Computed properties of LaHBrI (P3m1)

This crystal was built from YHBrI (P-3m1) by replacing Y by Lu, then rearranging the Br and I atoms into a pattern of space group P3m1, then replacing Lu by La.

Method
r2SCAN+D3(BJ): meta-GGA DFT (VASP), gave the structure
HSE06+D3(BJ): hybrid DFT (VASP), at the r2SCAN+D3(BJ) geometry
rev-vdW-DF2: plane-wave DFT (VASP), relaxed for itself

Computing times, on virtual CPUs of a shared Intel Xeon server
Method | k-points | One run
r2SCAN+D3(BJ) (VASP) | 8×8×1 | 8.3 min on 4 CPUs
rev-vdW-DF2 (VASP) | 8×8×1 | 3.8 min on 8 CPUs
TASK (VASP) | 8×8×1 | 9.8 min on 2 CPUs
HSE06+D3(BJ) (VASP) | 5×5×1 | 13 min on 16 CPUs
One run is the wall time to compute the 16-atom cell from scratch, at fixed geometry with those k-points, plus any analysis of its bands, orbitals and charges, which differs between methods.

Spin-orbit coupling is left out of the properties listed below, though the crystal holds I. The formation energy's elemental references include the Br2 molecule and the I2 molecule.

Structure
The crystal is trigonal (P3m1). Its primitive cell in POSCAR format:
LaHBrI
1.0
4.1581 0 0
-2.079 3.601 0
0 0 29.5689
H Br I La
4 4 4 4
Direct
0.3333 0.6667 0.1154
0.3333 0.6667 0.6292
0.6667 0.3333 0.3791
0.6667 0.3333 0.8795
0.3333 0.6667 0.445
0.3333 0.6667 0.9454
0.6667 0.3333 0.0496
0.6667 0.3333 0.695
0.6667 0.3333 0.5557
0.3333 0.6667 0.3056
0.3333 0.6667 0.806
0.6667 0.3333 0.1889
0 0 0.1142
0 0 0.6304
0 0 0.3803
0 0 0.8807

Properties
Method | Band gap (eV) | Formation energy (eV/atom) | Volume per atom (Å³) | Harmonic-mean electron mass (m_e)
r2SCAN+D3(BJ) | 3.62 | −1.854 | 27.67 | 1.698
HSE06+D3(BJ) | 4.32 | n/a | n/a | n/a
rev-vdW-DF2 | 3.08 | −1.704 | 27.37 | n/a

In r2SCAN+D3(BJ) the gap is nearly direct; the valence edge is mainly I p; the conduction edge is mainly La f and La d. r2SCAN+D3(BJ) in the program GPAW has no result, as it didn't converge within the allowed steps.